Relaxed structures: ZrTa4C5

In ZrTa4C5, one Zr atom in 4 was replaced by Na or Mn. All runs used one cell of 40 atoms, in which the atoms and the lattice relaxed.

ZrTa4C5 (R-3m), relaxed in PBE (GPAW):
{"group": "R-3m", "cell": {"a": 3.194, "c": 39.166}, "sites": [["C", "3b", 0, 0, 0.5], ["C", "6c", 0, 0, 0.1012], ["C", "6c", 0, 0, 0.2975], ["Ta", "6c", 0, 0, 0.1997], ["Ta", "6c", 0, 0, 0.4016], ["Zr", "3a", 0, 0, 0]]}

Na substituting for Zr in ZrTa4C5 (R-3m), 1 in 4, relaxed in PBE (GPAW):
{"group": "R-3m", "cell": {"a": 6.381, "c": 39.303}, "sites": [["C", "3b", 0, 0, 0.5], ["C", "6c", 0, 0, 0.1012], ["C", "6c", 0, 0, 0.2975], ["C", "9d", 0, 0.5, 0.5], ["C", "18h", 0.0016, 0.5008, 0.8987], ["C", "18h", 0.0072, 0.5036, 0.296], ["Na", "3a", 0, 0, 0], ["Ta", "6c", 0, 0, 0.1996], ["Ta", "6c", 0, 0, 0.4026], ["Ta", "18h", 0.0019, 0.5009, 0.8009], ["Ta", "18h", 0.0034, 0.5017, 0.5992], ["Zr", "9e", 0, 0.5, 0]]}

Mn substituting for Zr in ZrTa4C5 (R-3m), 1 in 4, spin-polarized, relaxed in PBE (GPAW):
{"group": "R-3m", "cell": {"a": 6.355, "c": 39.068}, "sites": [["C", "3b", 0, 0, 0.5], ["C", "6c", 0, 0, 0.101], ["C", "6c", 0, 0, 0.2978], ["C", "9d", 0, 0.5, 0.5], ["C", "18h", 0.0021, 0.5011, 0.1006], ["C", "18h", 0.0108, 0.5054, 0.7014], ["Mn", "3a", 0, 0, 0], ["Ta", "6c", 0, 0, 0.2007], ["Ta", "6c", 0, 0, 0.4017], ["Ta", "18h", 0.0003, 0.5002, 0.8002], ["Ta", "18h", 0.0016, 0.5008, 0.599], ["Zr", "9e", 0, 0.5, 0]]}
